Magnetic moments of Er4NiIn (F-43m)

The starting structure is that of Y4NiCd (F-43m), with Y replaced by Er, and Cd replaced by In.

Method
VASP relaxed the atoms and the lattice in PBE, with PBE PAW potentials (Ni_pv, In_d, Er_3), a 520 eV cutoff, Gaussian smearing of 0.1 eV and 4×4×4 k-points along the computed cell's own vectors. The spins are collinear and spin–orbit coupling is left out, so no moment has an orbital part. An atom's moment is the part within a sphere round it, so the atoms' moments needn't add up to the cell's.

Computing times, on virtual CPUs of a shared server
Method | k-points | Work | Runs | Total CPU time
PBE (VASP) | 4×4×4 | 1 cell of 24 atoms, relaxed | 4 | 6.2 h
A total includes any relaxation, mostly from another method's geometry, and further runs for band edges, spin states, other properties or references, whose cells and meshes can differ.

The 4f electrons of Er are frozen in the core, as in Er³⁺, so no computed moment includes theirs. By Hund's rules the free ion has 9 μB, from spin and orbit together, and a crystal's field can lower that. The PBE formation energy is against the pure elements, each relaxed by the same method, and has no fitted corrections. In a test on known compounds, such values lay typically 0.05 eV per atom from measured enthalpies, and over 0.18 in one case of ten. It doesn't show whether the crystal is stable against other compounds.

Results
Net spin moment of the 24-atom cell, without the 4f electrons of Er: PBE gives 0.00 μB
Formation energy: PBE gives −0.378 eV/atom
Volume: PBE gives 25.18 Å³ per atom

In PBE the state given has no atom with a moment of 0.1 μB or more, and no gap or one of under 0.1 eV. Its spins started with sizes of 1.5 μB on Ni. The crystal was first relaxed from a start with parallel spins, and two other patterns of signs were then tried at that geometry. Both ended with much the same moments as the first. An order that wasn't tried may lie lower. The relaxation kept the symmetry of the atoms and their starting spins. Any distortions of under 0.02 Å were then averaged out.

Structure
The crystal is cubic (F-43m). Its 24-atom cell in POSCAR format:
Er4NiIn
1.0
0 6.7102 6.7102
6.7102 0 6.7102
6.7102 6.7102 0
Ni In Er
4 4 16
Direct
0.0725 0.6425 0.6425
0.6425 0.0725 0.6425
0.6425 0.6425 0.0725
0.6425 0.6425 0.6425
0.7514 0.0829 0.0829
0.0829 0.7514 0.0829
0.0829 0.0829 0.7514
0.0829 0.0829 0.0829
0.4559 0.848 0.848
0.848 0.4559 0.848
0.848 0.848 0.4559
0.848 0.848 0.848
0.3123 0.6877 0.6877
0.6877 0.3123 0.3123
0.3123 0.6877 0.3123
0.6877 0.3123 0.6877
0.3123 0.3123 0.6877
0.6877 0.6877 0.3123
0.4374 0.0626 0.0626
0.0626 0.4374 0.4374
0.4374 0.0626 0.4374
0.0626 0.4374 0.0626
0.4374 0.4374 0.0626
0.0626 0.0626 0.4374

Spin moments in μB, without the 4f electrons of Er, in the same order of atoms:
PBE: 0.00 0.00 0.00 0.00 0.00 0.00 0.00 0.00 0.00 0.00 0.00 0.00 0.00 0.00 0.00 0.00 0.00 0.00 0.00 0.00 0.00 0.00 0.00 0.00